Relaxed structures: TaRu

In TaRu, one Ta atom in 16 was replaced by Sc, Ti or Nb. All runs used one cell of 32 atoms, in which the atoms and the lattice relaxed.

TaRu (R-3m), relaxed in PBEsol (VASP):
{"group": "R-3m", "cell": {"a": 2.916, "c": 12.822}, "sites": [["Ru", "3b", 0, 0, 0.5], ["Ta", "3a", 0, 0, 0]]}

Sc substituting for Ta in TaRu (R-3m), 1 in 16, relaxed in PBEsol (VASP):
{"group": "R-3m", "cell": {"a": 11.878, "c": 12.495}, "sites": [["Ru", "3b", 0, 0, 0.5], ["Ru", "9d", 0, 0.5, 0.5], ["Ru", "18g", 0, 0.2474, 0.5], ["Ru", "18h", 0.0863, 0.1726, 0.1676], ["Sc", "3a", 0, 0, 0], ["Ta", "9e", 0, 0.5, 0], ["Ta", "18f", 0, 0.2517, 0], ["Ta", "18h", 0.0826, 0.1652, 0.6691]]}

Sc substituting for Ta in TaRu (R-3m), 1 in 16, relaxed in r2SCAN (VASP):
{"group": "R-3m", "cell": {"a": 12.094, "c": 12.376}, "sites": [["Ru", "3b", 0, 0, 0.5], ["Ru", "9d", 0, 0.5, 0.5], ["Ru", "18g", 0, 0.2484, 0.5], ["Ru", "18h", 0.0866, 0.1733, 0.1696], ["Sc", "3a", 0, 0, 0], ["Ta", "9e", 0, 0.5, 0], ["Ta", "18f", 0, 0.2505, 0], ["Ta", "18h", 0.0828, 0.1656, 0.6684]]}

Ti substituting for Ta in TaRu (R-3m), 1 in 16, relaxed in PBEsol (VASP):
{"group": "R-3m", "cell": {"a": 11.7, "c": 12.709}, "sites": [["Ru", "3b", 0, 0, 0.5], ["Ru", "9d", 0, 0.5, 0.5], ["Ru", "18g", 0, 0.2505, 0.5], ["Ru", "18h", 0.0825, 0.1649, 0.1634], ["Ta", "9e", 0, 0.5, 0], ["Ta", "18f", 0, 0.2495, 0], ["Ta", "18h", 0.0831, 0.1661, 0.6678], ["Ti", "3a", 0, 0, 0]]}

Ti substituting for Ta in TaRu (R-3m), 1 in 16, relaxed in r2SCAN (VASP):
{"group": "R-3m", "cell": {"a": 12.016, "c": 12.414}, "sites": [["Ru", "3b", 0, 0, 0.5], ["Ru", "9d", 0, 0.5, 0.5], ["Ru", "18g", 0, 0.2509, 0.5], ["Ru", "18h", 0.0825, 0.1651, 0.1649], ["Ta", "9e", 0, 0.5, 0], ["Ta", "18f", 0, 0.2485, 0], ["Ta", "18h", 0.0833, 0.1666, 0.6671], ["Ti", "3a", 0, 0, 0]]}

Nb substituting for Ta in TaRu (R-3m), 1 in 16, relaxed in PBEsol (VASP):
{"group": "R-3m", "cell": {"a": 11.653, "c": 12.838}, "sites": [["Nb", "3a", 0, 0, 0], ["Ru", "3b", 0, 0, 0.5], ["Ru", "9d", 0, 0.5, 0.5], ["Ru", "18g", 0, 0.2509, 0.5], ["Ru", "18h", 0.0834, 0.1668, 0.1697], ["Ta", "9e", 0, 0.5, 0], ["Ta", "18f", 0, 0.2479, 0], ["Ta", "18h", 0.0839, 0.1677, 0.6654]]}

Nb substituting for Ta in TaRu (R-3m), 1 in 16, relaxed in r2SCAN (VASP):
{"group": "R-3m", "cell": {"a": 12.025, "c": 12.453}, "sites": [["Nb", "3a", 0, 0, 0], ["Ru", "3b", 0, 0, 0.5], ["Ru", "9d", 0, 0.5, 0.5], ["Ru", "18g", 0, 0.25, 0.5], ["Ru", "18h", 0.0842, 0.1685, 0.1702], ["Ta", "9e", 0, 0.5, 0], ["Ta", "18f", 0, 0.2489, 0], ["Ta", "18h", 0.0836, 0.1672, 0.6661]]}
